Relaxed structures: MgRh4Al3

The Mg and Al atoms of MgRh4Al3 were arranged in different patterns on the sites that they share. All patterns used one cell of 16 atoms with 8 of these sites, and the atoms and the lattice relaxed.

MgRh4Al3 (P4/mmm), relaxed in r2SCAN (VASP):
{"group": "P4/mmm", "cell": {"a": 4.235, "c": 6.002}, "sites": [["Al", "1b", 0, 0, 0.5], ["Al", "1c", 0.5, 0.5, 0], ["Al", "1d", 0.5, 0.5, 0.5], ["Mg", "1a", 0, 0, 0], ["Rh", "4i", 0, 0.5, 0.2567]]}

MgRh4Al3 (P4/mmm), relaxed in PBEsol (Quantum ESPRESSO):
{"group": "P4/mmm", "cell": {"a": 4.227, "c": 5.993}, "sites": [["Al", "1b", 0, 0, 0.5], ["Al", "1c", 0.5, 0.5, 0], ["Al", "1d", 0.5, 0.5, 0.5], ["Mg", "1a", 0, 0, 0], ["Rh", "4i", 0, 0.5, 0.2569]]}

MgRh4Al3 (I41/amd), relaxed in PBEsol (Quantum ESPRESSO):
{"group": "I4_1/amd", "origin": 2, "cell": {"a": 5.987, "c": 11.954}, "sites": [["Al", "4a", 0, 0.25, 0.875], ["Al", "8e", 0, 0.25, 0.1272], ["Mg", "4b", 0, 0.25, 0.375], ["Rh", "16f", 0.2423, 0, 0]]}

MgRh4Al3 (I4/mmm), relaxed in PBEsol (Quantum ESPRESSO):
{"group": "I4/mmm", "cell": {"a": 5.988, "c": 11.95}, "sites": [["Al", "4e", 0, 0, 0.3724], ["Al", "8g", 0, 0.5, 0.1249], ["Mg", "4e", 0, 0, 0.1226], ["Rh", "8f", 0.25, 0.25, 0.25], ["Rh", "8h", 0.2422, 0.2422, 0.5]]}

MgRh4Al3 (Cmmm), relaxed in PBEsol (Quantum ESPRESSO):
{"group": "Cmmm", "cell": {"a": 6.001, "b": 11.985, "c": 2.984}, "sites": [["Al", "2b", 0, 0.5, 0], ["Al", "4i", 0, 0.2471, 0], ["Mg", "2a", 0, 0, 0], ["Rh", "8q", 0.2418, 0.3715, 0.5]]}
